Relaxed structures: Li16Nb2N8O

Biaxial strain was applied to Li16Nb2N8O in the (11-20) plane. Positive strain is tensile. Indices refer to the conventional cell of the ordered crystal (R-3). The atoms and the rest of the lattice relaxed, so that the only stress is the imposed one.

Li16Nb2N8O (R-3), -1.5% biaxial strain in the (11-20) plane, relaxed in PBE (Quantum ESPRESSO):
{"group": "P-1", "cell": {"a": 5.923, "b": 5.923, "c": 9.022, "alpha": 71.26, "beta": 70.9, "gamma": 61.22}, "sites": [["Li", "2i", 0.0566, 0.6828, 0.929], ["Li", "2i", 0.0787, 0.0755, 0.767], ["Li", "2i", 0.1685, 0.8261, 0.4254], ["Li", "2i", 0.1731, 0.4206, 0.5756], ["Li", "2i", 0.3165, 0.6688, 0.0716], ["Li", "2i", 0.3306, 0.0573, 0.9284], ["Li", "2i", 0.4178, 0.4173, 0.749], ["Li", "2i", 0.4198, 0.8331, 0.5737], ["N", "2i", 0.0887, 0.7749, 0.6736], ["N", "2i", 0.2256, 0.537, 0.3264], ["N", "2i", 0.3259, 0.3289, 0.018], ["N", "2i", 0.4654, 0.0865, 0.6742], ["Nb", "2i", 0.2504, 0.2485, 0.2518], ["O", "1a", 0, 0, 0]]}

Li16Nb2N8O (R-3), -0.75% biaxial strain in the (11-20) plane, relaxed in PBE (Quantum ESPRESSO):
{"group": "P-1", "cell": {"a": 5.95, "b": 5.95, "c": 9.091, "alpha": 71.11, "beta": 70.93, "gamma": 60.6}, "sites": [["Li", "2i", 0.0567, 0.6826, 0.9289], ["Li", "2i", 0.078, 0.0764, 0.7676], ["Li", "2i", 0.1678, 0.8265, 0.4254], ["Li", "2i", 0.1732, 0.4199, 0.5751], ["Li", "2i", 0.3171, 0.6683, 0.0714], ["Li", "2i", 0.3314, 0.0571, 0.9286], ["Li", "2i", 0.4178, 0.4175, 0.7479], ["Li", "2i", 0.4195, 0.8331, 0.5742], ["N", "2i", 0.0881, 0.7746, 0.6736], ["N", "2i", 0.2257, 0.5362, 0.3264], ["N", "2i", 0.3262, 0.3276, 0.0194], ["N", "2i", 0.465, 0.087, 0.6739], ["Nb", "2i", 0.2498, 0.2489, 0.2519], ["O", "1a", 0, 0, 0]]}

Li16Nb2N8O (R-3), +0.75% biaxial strain in the (11-20) plane, relaxed in PBE (Quantum ESPRESSO):
{"group": "P-1", "cell": {"a": 5.95, "b": 6.003, "c": 9.208, "alpha": 71.18, "beta": 71.33, "gamma": 60.29}, "sites": [["Li", "2i", 0.0571, 0.3324, 0.9286], ["Li", "2i", 0.0767, 0.0763, 0.7688], ["Li", "2i", 0.1661, 0.5814, 0.4252], ["Li", "2i", 0.173, 0.8342, 0.5743], ["Li", "2i", 0.3184, 0.9431, 0.0711], ["Li", "2i", 0.3328, 0.6815, 0.9289], ["Li", "2i", 0.4178, 0.4189, 0.7454], ["Li", "2i", 0.4189, 0.1729, 0.5752], ["N", "2i", 0.0868, 0.4657, 0.6736], ["N", "2i", 0.2257, 0.9134, 0.3263], ["N", "2i", 0.3264, 0.3259, 0.0224], ["N", "2i", 0.4642, 0.7745, 0.6734], ["Nb", "2i", 0.2488, 0.2493, 0.2522], ["O", "1a", 0, 0, 0]]}

Li16Nb2N8O (R-3), +1.5% biaxial strain in the (11-20) plane, relaxed in PBE (Quantum ESPRESSO):
{"group": "P-1", "cell": {"a": 5.925, "b": 6.031, "c": 9.257, "alpha": 71.39, "beta": 71.69, "gamma": 60.58}, "sites": [["Li", "2i", 0.0574, 0.3327, 0.9284], ["Li", "2i", 0.0762, 0.0751, 0.7695], ["Li", "2i", 0.1649, 0.5821, 0.4251], ["Li", "2i", 0.1727, 0.8354, 0.5739], ["Li", "2i", 0.319, 0.943, 0.0709], ["Li", "2i", 0.3335, 0.6806, 0.9291], ["Li", "2i", 0.4179, 0.4202, 0.7437], ["Li", "2i", 0.4187, 0.1728, 0.5757], ["N", "2i", 0.0861, 0.4669, 0.6736], ["N", "2i", 0.2257, 0.9142, 0.3264], ["N", "2i", 0.3264, 0.3253, 0.024], ["N", "2i", 0.4637, 0.7748, 0.6732], ["Nb", "2i", 0.2483, 0.2492, 0.2524], ["O", "1a", 0, 0, 0]]}

Li16Nb2N8O (R-3), +1.5% biaxial strain in the (11-20) plane, other dimensions held, relaxed in PBE (Quantum ESPRESSO):
{"group": "P-1", "cell": {"a": 5.976, "b": 6.044, "c": 9.283, "alpha": 71.15, "beta": 71.22, "gamma": 60.37}, "sites": [["Li", "2i", 0.0563, 0.6807, 0.9293], ["Li", "2i", 0.078, 0.0752, 0.7701], ["Li", "2i", 0.1663, 0.8271, 0.4246], ["Li", "2i", 0.1722, 0.4173, 0.5751], ["Li", "2i", 0.319, 0.6664, 0.0716], ["Li", "2i", 0.3336, 0.0563, 0.929], ["Li", "2i", 0.4173, 0.8353, 0.5744], ["Li", "2i", 0.418, 0.4198, 0.744], ["N", "2i", 0.0867, 0.7746, 0.6736], ["N", "2i", 0.2266, 0.5328, 0.3264], ["N", "2i", 0.3247, 0.3253, 0.024], ["N", "2i", 0.4664, 0.0853, 0.6738], ["Nb", "2i", 0.2497, 0.2491, 0.2525], ["O", "1a", 0, 0, 0]]}
